Orthorhombic YSc3Sb3Te from first principles

This crystal was derived from Sc4Sb3Te (Cmmm) by replacing 25% of the Sc by Y in an ordered pattern, then rearranging the Y and Sc atoms into a pattern of space group Immm.

Method
The geometry is from r2SCAN (VASP, 450 eV cutoff) under symmetry constraints. Values from PBEsol (VASP) and the machine-learned potential PET-OMat-S follow a separate relaxation.

Computing times, on virtual CPUs of a shared AMD EPYC server
Method | k-points | One run
r2SCAN (VASP) | 5×5×5 | not given
r2SCAN (GPAW) | 5×5×5 | 58 min on 8 CPUs
PBEsol (VASP) | 5×5×5 | not given
PET-OMat-S | n/a | under 1 s on 1 CPU
One run is the wall time to compute the 16-atom cell from scratch, at fixed geometry with those k-points, plus any analysis of its bands, orbitals and charges, which differs between methods.

The density of states is a broadened average over interpolated bands, and can be 20% or more from the value at the Fermi level itself. The k-mesh alone can make changes of about 3% in the density of states, so its trend here is hardly resolved.

Structure
{"space_group": "Immm (No. 71)", "abc_angstrom": [8.463, 8.471, 11.948], "angles": [90, 90, 90], "sites": [["Sc", "8n", 0.2506, 0.2591, 0], ["Y", "4i", 0, 0, 0.2513], ["Sc", "4j", 0, 0.5, 0.2464], ["Sb", "2c", 0, 0, 0.5], ["Sb", "2d", 0, 0.5, 0], ["Sb", "8k", 0.25, 0.25, 0.25], ["Te", "2b", 0.5, 0, 0], ["Te", "2a", 0, 0, 0]]}

Properties
Method | Formation energy (eV/atom) | Volume per atom (Å³) | Bulk modulus (GPa) | Density of states within 0.4 eV of E_F (states/eV per atom)
r2SCAN | −1.246 | 26.77 | n/a | 0.36
PBEsol | −1.084 | 25.65 | n/a | 0.36
PET-OMat-S | −1.039 | 26.77 | 61 | n/a

It has no band gap in r2SCAN, and the states at the Fermi level are mainly Sc d.

Stability
At 0 K, PET-OMat-S finds no imaginary vibration at the zone centre. In r2SCAN another ordering, of space group Amm2, lies 15 meV/atom lower.